Tetragonal HfZr2RuN4 from first principles

This crystal was modelled from HfZr2NbN4 (I4/mmm; itself made from NbN by substitution) by replacing Nb by Ru.

How was it computed?
r2SCAN: meta-GGA DFT (our DFT code), gave the structure
PBEsol: plane-wave DFT (our DFT code), relaxed for itself
RPA@r2SCAN: random-phase approximation (VASP), at the r2SCAN geometry

Computing times, on virtual CPUs of a shared AMD EPYC server
Method | k-points | One run
r2SCAN (our DFT code) | 11×11×11 | 66 s on 1 CPU
r2SCAN (VASP) | 11×11×11 | not given
PBEsol (our DFT code) | 11×11×11 | 48 s on 1 CPU
TM (VASP) | 11×11×11 | not given
r2SCAN (our DFT code, second run) | 11×11×11 | 62 s on 1 CPU
HSE06 (our DFT code) | 9×9×9 | 65 s on 8 CPUs
RPA@r2SCAN (VASP) | n/a | not given
One run is the wall time to compute the 8-atom cell from scratch, at fixed geometry with those k-points, plus any analysis of its bands, orbitals and charges, which differs between methods. The RPA's time for a cell covers about twenty starts of its program, on the primitive cell and several k-meshes, which count as one run.

A machine-learned potential finds that this structure, once disturbed, distorts and gains at least 35 meV per atom. The RPA's numerical error is about 5 meV per atom in a crystal with a clear gap and 15 in one without, or at times three times that, so it doesn't resolve smaller differences. The density of states is a broadened average over interpolated bands, and can be 20% or more from the value at the Fermi level itself.

What does the calculation predict?
Method | Formation energy (eV/atom) | Volume per atom (Å³) | Density of states at E_F (states/eV per atom)
r2SCAN | −1.355 | 11.51 | 0.38
PBEsol | −1.320 | 11.25 | 0.36
RPA@r2SCAN | −1.256 | n/a | n/a

It has no band gap in r2SCAN, and the states at the Fermi level are mainly Ru d and Zr d. It has none in HSE06 either.

What is known of its stability?
At 0 K, the machine-learned potential PET-OMat-S finds it unstable, with imaginary vibration at the zone centre (down to 106i cm⁻¹).

Where are the atoms?
The crystal is tetragonal (I4/mmm). Its primitive cell in POSCAR format:
HfZr2RuN4
1.0
-2.2745 2.2745 4.4485
2.2745 -2.2745 4.4485
2.2745 2.2745 -4.4485
N Zr Ru Hf
4 2 1 1
Direct
0.7433 0.7433 0
0.2567 0.2567 0
0 0.5 0.5
0.5 0 0.5
0.75 0.25 0.5
0.25 0.75 0.5
0 0 0
0.5 0.5 0